Relaxed structures: NbCo2Al

In NbCo2Al, every Nb atom was replaced by Mo, Ta or W. Each began in the structure of NbCo2Al, and the atoms and the lattice relaxed within its symmetry.

MoCo2Al (P4/mmm), relaxed in PBEsol (our DFT code):
{"group": "P4/mmm", "cell": {"a": 2.689, "c": 6.554}, "sites": [["Al", "1b", 0, 0, 0.5], ["Co", "2h", 0.5, 0.5, 0.268], ["Mo", "1a", 0, 0, 0]]}

MoCo2Al (P4/mmm), relaxed in LDA (Quantum ESPRESSO):
{"group": "P4/mmm", "cell": {"a": 2.665, "c": 6.489}, "sites": [["Al", "1b", 0, 0, 0.5], ["Co", "2h", 0.5, 0.5, 0.2687], ["Mo", "1a", 0, 0, 0]]}

MoCo2Al (P4/mmm), held on the lattice of NbCo2Al, relaxed in PBEsol (our DFT code):
{"group": "P4/mmm", "cell": {"a": 2.767, "c": 6.507}, "sites": [["Al", "1b", 0, 0, 0.5], ["Co", "2h", 0.5, 0.5, 0.2679], ["Mo", "1a", 0, 0, 0]]}

MoCo2Al (P4/mmm), held on the lattice of NbCo2Al, relaxed in LDA (Quantum ESPRESSO):
{"group": "P4/mmm", "cell": {"a": 2.739, "c": 6.447}, "sites": [["Al", "1b", 0, 0, 0.5], ["Co", "2h", 0.5, 0.5, 0.2685], ["Mo", "1a", 0, 0, 0]]}

MoCo2Al (P4/mmm), held on the lattice of NbCo2Al, relaxed in r2SCAN (our DFT code):
{"group": "P4/mmm", "cell": {"a": 2.775, "c": 6.535}, "sites": [["Al", "1b", 0, 0, 0.5], ["Co", "2h", 0.5, 0.5, 0.27], ["Mo", "1a", 0, 0, 0]]}
